Computed properties of Te2AsPCl2 (Cm)

This crystal was built from TeAsCl (P63mc) by replacing 50% of the As by Bi in an ordered pattern, then replacing Bi by P.

Method
We optimised the atoms and lattice with plane-wave r2SCAN+D3(BJ) in our DFT code, keeping the symmetry. For comparison we relaxed it with the hybrid HSE06+D3(BJ) (our DFT code) and rVV10 (our DFT code).

Computing times, on virtual CPUs of a shared AMD EPYC server
Method | k-points | One run
r2SCAN+D3(BJ) (our DFT code) | 6×4×6 | 3.6 min on 1 CPU
rVV10 (our DFT code) | 6×4×6 | 1.9 min on 1 CPU
GLLB-SC (GPAW) | 6×4×6 | not given
OFR2 (VASP) | 6×4×6 | not given
DD-PBE0+SOC (our DFT code) | 4×2×4 | 4.2 min on 8 CPUs
HSE06+D3(BJ) (our DFT code) | 4×3×4 | 2.5 min on 2 CPUs
One run is the wall time to compute the 12-atom cell from scratch, at fixed geometry with those k-points, plus any analysis of its bands, orbitals and charges, which differs between methods. One run of DD-PBE0+SOC (our DFT code) leaves out the run for its permittivity. Semilocal runs correct the energies, forces and stresses of HSE06+D3(BJ) (our DFT code) for a coarse k-mesh, and a single run's time leaves them out.

Spin-orbit coupling is left out of the properties listed below, though the crystal holds Te. The formation energy's elemental references include orthorhombic P. HSE06+D3(BJ) (our DFT code): In tests on layered crystals, this functional made a layer's own lattice about 1% too small, and put the layers about 3% too close. The HSE06+D3(BJ) k-mesh is coarse, which can put its gap about 0.05 eV off. A review of the runs doubts the band gap from DD-PBE0+SOC (our DFT code), as the k-points may have missed a band edge, or a crossing of bands.

Structure
The crystal is monoclinic (Cm). Its primitive cell in POSCAR format:
Te2AsPCl2
1.0
-3.8037 0 0
0 6.7163 0.0222
-1.9018 -3.3977 -12.38
Cl P As Te
4 2 2 4
Direct
0.0672 0.9101 0.8657
0.5668 0.4495 0.8665
0.3137 0.6688 0.3726
0.8208 0.1961 0.3583
0.9906 0.3282 0.0188
0.7379 0.9458 0.5243
0.506 0.8009 0.988
0.2573 0.4391 0.4854
0.1806 0.1628 0.6389
0.6873 0.663 0.6254
0.9366 0.7121 0.1269
0.4335 0.2252 0.133

Stability
At 0 K, rVV10 finds no imaginary vibration at the zone centre.

Properties
Property | r2SCAN+D3(BJ) | HSE06+D3(BJ) | rVV10
Band gap (eV) | 0.89 | 1.26 | 0.62
Formation energy (eV/atom) | −0.303 | −0.254 | −0.353
Volume per atom (Å³) | 26.33 | 24.82 | 26.65
Bulk modulus (GPa) | 22 | 26 | 34

In r2SCAN+D3(BJ) the gap is nearly direct; the valence edge is mainly Te p and Cl p.